Orthorhombic BiGa2N3 from first principles

BiGa2N3 was modelled from InGa2N3 (Imm2; itself made from GaN by substitution) by replacing In by Bi.

Method
The geometry is from PBEsol (our DFT code, 420 eV cutoff) under symmetry constraints. Values from the machine-learned potential MACE-MPA-0+D3(BJ) follow a separate relaxation.

Computing times, on virtual CPUs of a shared Intel Xeon (Granite Rapids) server
Method | k-points | One run
PBEsol (our DFT code) | 8×8×8 | 53 s on 1 CPU
MACE-MPA-0+D3(BJ) | n/a | under 1 s on 1 CPU
One run is the wall time to compute the 6-atom cell from scratch, at fixed geometry with those k-points, plus any analysis of its bands, orbitals and charges, which differs between methods.

Properties
Formation energy (eV/atom): PBEsol gives −0.013, MACE-MPA-0+D3(BJ) gives −0.145
Volume per atom (Å³): PBEsol gives 13.83, MACE-MPA-0+D3(BJ) gives 13.83
Highest TO phonon at Γ (cm⁻¹): PBEsol gives 660, MACE-MPA-0+D3(BJ) gives 577

It has no band gap in PBEsol.

Stability
At 0 K, PBEsol finds it unstable against strain, though local-orbital PBE+D3 in the program CP2K finds no imaginary vibration at the zone centre.

Structure
The crystal is orthorhombic (Imm2). Its primitive cell in fractional coordinates:
a, b, c = 3.298, 4.805, 5.994 Å; α, β, γ = 66.37°, 105.97°, 90°
N 0.8042 0.9081 0.6084
N 0.5 0.3305 0
N 0.1958 0.5165 0.3916
Ga 0.3249 0.6744 0.6499
Ga 0.6751 0.3243 0.3501
Bi 0 0.9961 0

Ga has 4 N at 1.93 to 2.01 Å; Bi has 4 N at 2.30 to 2.46 Å.